Relaxed structures: KP2BiSe6

One point defect at a time was put into KP2BiSe6: Se vacancy (site 2 of 6); Bi-on-Se antisite (site 5 of 6). The perfect cell has 40 atoms. Its lattice was held, and the atoms relaxed.

KP2BiSe6 (P21), relaxed in HSE06:
{"group": "P2_1", "cell": {"a": 7.027, "b": 7.925, "c": 10.463, "beta": 92.19}, "sites": [["Bi", "2a", 0.3, 0.2411, 0.9854], ["K", "2a", 0.1958, 0.5024, 0.5056], ["P", "2a", 0.1911, 0.8015, 0.8278], ["P", "2a", 0.2926, 0.0146, 0.7059], ["Se", "2a", 0.0771, 0.2099, 0.2529], ["Se", "2a", 0.0823, 0.2119, 0.7337], ["Se", "2a", 0.1556, 0.9169, 0.0198], ["Se", "2a", 0.3239, 0.9275, 0.5157], ["Se", "2a", 0.4164, 0.608, 0.8276], ["Se", "2a", 0.4471, 0.5968, 0.1854]]}

KP2BiSe6 (P21), relaxed in PBEsol:
{"group": "P2_1", "cell": {"a": 6.873, "b": 7.526, "c": 10.292, "beta": 92.05}, "sites": [["Bi", "2a", 0.2881, 0.2738, 0.986], ["K", "2a", 0.1981, 0.4983, 0.4976], ["P", "2a", 0.1876, 0.79, 0.8249], ["P", "2a", 0.297, 0.0151, 0.7036], ["Se", "2a", 0.0789, 0.2229, 0.7322], ["Se", "2a", 0.0859, 0.1921, 0.2604], ["Se", "2a", 0.1462, 0.9122, 0.0206], ["Se", "2a", 0.3253, 0.9283, 0.5074], ["Se", "2a", 0.4282, 0.5931, 0.8234], ["Se", "2a", 0.437, 0.6048, 0.1835]]}

KP2BiSe6 (P21), relaxed in r2SCAN:
{"group": "P2_1", "cell": {"a": 7.02, "b": 7.85, "c": 10.324, "beta": 91.63}, "sites": [["Bi", "2a", 0.2983, 0.2471, 0.9843], ["K", "2a", 0.1955, 0.5049, 0.501], ["P", "2a", 0.1915, 0.7985, 0.8241], ["P", "2a", 0.2971, 0.0148, 0.6999], ["Se", "2a", 0.075, 0.2054, 0.2594], ["Se", "2a", 0.0852, 0.2144, 0.7286], ["Se", "2a", 0.1514, 0.9155, 0.019], ["Se", "2a", 0.3304, 0.9262, 0.5073], ["Se", "2a", 0.4197, 0.6043, 0.8245], ["Se", "2a", 0.4426, 0.5994, 0.1897]]}

A neutral Se vacancy (site 2 of 6) in KP2BiSe6 (P21), 40-atom cell, relaxed in HSE06:
39
Lattice="-7.0265 7.925 0.0424 -7.0265 -7.925 0.0424 6.6902 0 10.4152" pbc="T T T"
Se -5.904 -4.606 0.202
Bi -9.126 1.858 0.164
Bi -11.798 -2.099 0.281
Se -6.037 3.328 0.291
Se -2.963 -3.108 1.779
P -1.375 -1.582 1.779
Se -9.9 -3.188 1.94
P -8.354 -1.581 1.878
Se -3.912 0.766 1.86
Se -10.972 0.649 2.015
Se -6.516 -2.331 2.701
Se -0.623 1.68 2.701
Se -6.603 5.596 2.785
Se -7.731 1.678 2.87
P -2.127 0.146 3.008
P -9.167 0.075 3.159
Se -2.428 -0.507 5.013
Se -9.44 -0.653 5.141
K -1.718 -3.92 5.247
K -1.481 3.872 5.191
K -5.805 -0.04 5.304
K 1.226 0.143 5.253
Se -4.883 3.345 5.383
Se -5.066 -4.384 5.524
P -5.173 4.07 7.357
P -5.517 -3.623 7.516
Se 0.377 -2.281 7.606
Se -0.759 -6.264 7.761
Se -0.848 1.676 7.909
Se -3.379 4.721 8.493
Se -3.582 -3.174 8.601
Se 2.596 0.909 8.578
Se -4.401 0.813 8.667
P -5.93 2.396 8.656
P 1.031 2.494 8.669
Bi 1.831 -2.048 10.236
Se 5.693 -0.736 10.166
Se -1.399 -0.701 10.269
Bi 4.601 1.847 10.399

A neutral Se vacancy (site 2 of 6) in KP2BiSe6 (P21), 40-atom cell, relaxed in PBEsol:
39
Lattice="-6.8732 7.5257 0.0335 -6.8732 -7.5257 0.0335 6.556 0 10.2533" pbc="T T T"
Se -5.858 -4.385 0.203
Bi -8.808 2.032 0.156
Bi -11.632 -1.721 0.34
Se -5.939 3.095 0.276
P -1.318 -1.581 1.738
Se -2.971 -3.059 1.774
Se -3.902 0.802 1.805
P -8.147 -1.586 1.852
Se -2.884 4.386 1.91
Se -10.786 0.722 1.99
Se -0.579 1.682 2.633
Se -6.302 -2.319 2.713
Se -7.52 1.678 2.849
Se -6.388 5.2 2.789
P -2.099 0.152 2.949
P -8.972 0.07 3.133
Se -2.357 -0.478 4.98
Se -9.249 -0.629 5.137
K 1.213 0.127 5.086
K -1.503 3.643 5.142
K -1.67 -3.756 5.229
Se -4.795 3.132 5.211
K -5.665 -0.187 5.272
Se -4.941 -4.1 5.351
P -5.029 3.855 7.208
P -5.349 -3.391 7.381
Se 0.351 -2.086 7.459
Se -0.809 -6.063 7.573
Se -0.874 1.463 7.676
Se 2.633 0.76 8.358
Se -3.231 4.546 8.359
Se -3.417 -3.004 8.528
Se -4.257 0.621 8.525
P -5.818 2.187 8.498
P 0.996 2.296 8.468
Se 5.672 -0.742 9.968
Bi 1.707 -1.699 10.07
Se -1.298 -0.679 10.082
Bi 4.551 2.02 10.175

A neutral Se vacancy (site 2 of 6) in KP2BiSe6 (P21), 40-atom cell, relaxed in r2SCAN:
39
Lattice="-7.0202 7.8501 0.007 -7.0202 -7.8501 0.007 6.7361 0 10.3127" pbc="T T T"
Bi -9.094 1.877 0.123
Se -5.926 -4.556 0.164
Bi -11.802 -2.03 0.248
Se -6.059 3.288 0.241
Se -2.969 -3.108 1.761
P -1.369 -1.586 1.772
Se -9.91 -3.192 1.902
P -8.341 -1.595 1.856
Se -3.934 0.781 1.855
Se -10.981 0.669 1.977
Se -6.522 -2.351 2.716
Se -0.63 1.688 2.702
Se -6.595 5.519 2.771
Se -7.724 1.673 2.851
P -2.14 0.152 3.008
P -9.174 0.073 3.137
Se -2.44 -0.513 5.009
Se -9.469 -0.656 5.116
K 1.239 0.16 5.148
K -1.674 -3.863 5.205
K -5.787 -0.077 5.229
Se -4.806 3.282 5.202
K -1.44 3.873 5.164
Se -4.974 -4.358 5.333
P -5.099 4.03 7.167
P -5.44 -3.577 7.315
Se 0.439 -2.237 7.446
Se -0.714 -6.218 7.601
Se -0.793 1.626 7.73
Se -3.298 4.697 8.31
Se -3.512 -3.114 8.433
Se 2.663 0.88 8.432
Se -4.348 0.772 8.509
P -5.878 2.36 8.484
P 1.074 2.461 8.512
Bi 1.882 -1.974 10.083
Se -1.316 -0.713 10.139
Se 5.774 -0.738 10.055
Bi 4.655 1.875 10.271

A neutral Bi-on-Se antisite (site 5 of 6) in KP2BiSe6 (P21), 40-atom cell, spin-polarized, relaxed in HSE06:
40
Lattice="-7.0265 7.925 0.0424 -7.0265 -7.925 0.0424 6.6902 0 10.4152" pbc="T T T"
Se -5.929 -4.797 0.237
Bi -9.135 1.895 0.171
Se -5.985 3.297 0.236
Bi -8.704 -5.732 0.456
Se -2.961 -2.994 1.73
Se -10.004 -3.137 1.846
P -1.363 -1.519 1.792
P -8.413 -1.597 1.92
Se -3.903 0.895 1.946
Se -11.008 0.744 1.96
Se -6.55 5.646 2.684
Se -6.632 -2.355 2.831
Se -7.745 1.67 2.84
Se -0.668 1.722 2.962
P -9.242 0.111 3.128
P -2.194 0.122 3.089
K -1.612 -3.942 5.1
Se -2.466 -0.594 5.073
Se -9.569 -0.546 5.132
K 1.111 -0.115 5.164
K -5.82 0.053 5.253
K -1.632 4.064 5.265
Se -4.96 3.434 5.429
Se -4.966 -4.67 5.456
P -5.258 -3.911 7.425
P -5.231 4.06 7.443
Se -0.778 -6.293 7.724
Se -6.691 -2.282 7.686
Se 0.297 -2.288 7.695
Se -0.888 1.674 7.828
Se -3.446 -3.26 8.521
Bi 2.983 0.54 8.525
Se -4.345 0.829 8.607
Se -3.459 4.732 8.586
P -5.969 2.322 8.667
P 1.015 2.336 8.657
Bi 1.746 -1.743 10.179
Bi -5.285 -2.065 10.284
Se -1.389 -0.682 10.309
Se 5.737 -0.508 10.25

A neutral Bi-on-Se antisite (site 5 of 6) in KP2BiSe6 (P21), 40-atom cell, spin-polarized, relaxed in PBEsol:
40
Lattice="-6.8732 7.5257 0.0335 -6.8732 -7.5257 0.0335 6.556 0 10.2533" pbc="T T T"
Bi -4.899 -1.583 0.035
Bi -8.806 2.05 0.112
Bi -1.886 2.183 0.244
Se -5.846 3.087 0.186
Se -5.886 -4.544 0.265
Se -2.953 -3.069 1.823
P -1.336 -1.569 1.804
Se -3.045 4.492 1.825
P -8.224 -1.585 1.901
Se -10.808 0.814 1.892
Se -3.969 0.777 1.913
Se -6.348 5.219 2.681
Se -7.499 1.676 2.776
Se -6.465 -2.401 2.869
Se -0.734 1.728 2.86
P -9.041 0.149 3.081
P -2.186 0.084 3.077
K 1.104 -0.019 4.951
Se -2.425 -0.597 5.088
Se -9.358 -0.445 5.122
K -5.68 0.027 5.118
Se -4.8 -4.338 5.229
K -1.509 -3.781 5.164
Se -4.84 3.27 5.267
K -1.612 3.827 5.274
P -5.085 -3.66 7.241
P -5.038 3.904 7.304
Se -6.554 -2.05 7.525
Se -0.825 -6.069 7.579
Se 0.398 -1.98 7.559
Se -0.866 1.468 7.606
Bi 2.974 0.289 8.252
Se -3.268 -2.993 8.382
Se -4.173 0.715 8.435
P 1.06 2.137 8.427
P -5.842 2.183 8.519
Se -3.227 4.505 8.458
Bi -5.205 -1.699 10.12
Se -1.272 -0.697 10.121
Se 5.609 -0.587 10.069

A neutral Bi-on-Se antisite (site 5 of 6) in KP2BiSe6 (P21), 40-atom cell, spin-polarized, relaxed in r2SCAN:
40
Lattice="-7.0202 7.8501 0.007 -7.0202 -7.8501 0.007 6.7361 0 10.3127" pbc="T T T"
Se -5.984 -4.762 0.195
Bi -9.086 1.961 0.158
Se -6 3.284 0.177
Bi -1.759 2.221 0.432
Se -10.025 -3.107 1.793
Se -2.97 -3.048 1.751
P -1.366 -1.566 1.807
P -8.39 -1.603 1.882
Se -11.003 0.786 1.932
Se -3.962 0.837 1.966
Se -6.547 5.55 2.685
Se -6.631 -2.384 2.823
Se -7.721 1.671 2.818
Se -0.718 1.707 2.974
P -9.237 0.117 3.097
P -2.228 0.08 3.11
K -1.549 -3.898 5.102
Se -9.575 -0.557 5.095
Se -2.483 -0.636 5.096
K 1.129 -0.057 5.081
K -5.757 0.065 5.103
K -1.612 4.035 5.237
Se -4.875 -4.597 5.254
Se -4.874 3.379 5.253
P -5.176 -3.843 7.223
P -5.142 4.01 7.268
Se -6.623 -2.209 7.476
Se -7.718 1.555 7.529
Se 0.376 -2.254 7.55
Se -0.816 1.635 7.636
Se -3.369 -3.173 8.339
Bi 3.055 0.55 8.376
Se -3.364 4.682 8.418
Se -4.267 0.793 8.471
P -5.923 2.267 8.49
P 1.065 2.324 8.492
Bi -5.273 -1.937 10.068
Bi 1.784 -1.697 10.06
Se -1.291 -0.675 10.172
Se 5.777 -0.548 10.159
